Crystal record: Ca8Bi3PO2 (Amm2)

This crystal was modelled from Ca4Bi2O (I4/mmm) by replacing 25% of the Bi by As in an ordered pattern, then replacing As by P.

How was it computed?
VASP relaxed the cell in HSE06, with PBE PAW potentials (O, P, Ca_sv, Bi_d), a 520 eV cutoff, Gaussian smearing of 0.02 eV, 25% exact exchange screened at 0.2 1/Å, and energies, forces and stresses corrected to twice the k-points along each axis by r2SCAN's change. A copy was also relaxed with r2SCAN (VASP).

Computing times, on virtual CPUs of a shared Intel Xeon server
Method | k-points | One run
HSE06 (VASP) | 2×2×2 | 9.6 min on 16 CPUs
r2SCAN (VASP) | 4×4×4 | 4.7 min on 8 CPUs
One run is the wall time to compute the 14-atom cell from scratch, at fixed geometry with those k-points, plus any analysis of its bands, orbitals and charges, which differs between methods. Semilocal runs correct the energies, forces and stresses of HSE06 (VASP) for a coarse k-mesh, and a single run's time leaves them out.

Spin-orbit coupling is left out of the properties listed below, though the crystal holds Bi. The formation energy's elemental references include orthorhombic P. The HSE06 k-mesh is coarse, which can put its gap about 0.1 eV off.

What does the calculation predict?
Property | Method and value
Band gap (eV) | HSE06 gives 1.66, r2SCAN gives 1.36
Formation energy (eV/atom) | HSE06 gives −1.654, r2SCAN gives −1.770
Volume per atom (Å³) | HSE06 gives 25.58, r2SCAN gives 25.55

In HSE06 the gap is indirect; the valence edge is mainly Bi p; the conduction edge is mainly Ca d. PBEsol in the program VASP disagrees on the band gap, giving 0.89 eV. SG4 typically makes a semiconductor's gap 1.2 eV too narrow. SG4 in the program VASP disagrees on the band gap, giving 0.90 eV.

What is known of its stability?
At 0 K, the machine-learned potential MACE-MPA-0 finds no imaginary vibration in a supercell of 56 atoms.

Where are the atoms?
The crystal is orthorhombic (Amm2). Its primitive cell in extended XYZ format, in Å:
14
Lattice="-4.6698 4.6698 0 -4.6689 -4.6689 0 2.3344 2.3344 8.2131" pbc="T T T"
O -2.334 -2.334 7.887
O -2.335 2.335 8.037
Ca -2.371 4.688 8.142
Ca -2.299 -0.018 8.142
Ca 0.018 2.299 8.142
Ca -4.688 2.371 8.142
Ca 0 0 3.205
Ca -4.669 0 2.699
Ca -2.335 2.335 5.582
Ca -2.334 -2.334 5.556
P 0 0 6.117
Bi -4.669 0 5.853
Bi -2.335 2.335 2.304
Bi -2.334 -2.334 2.322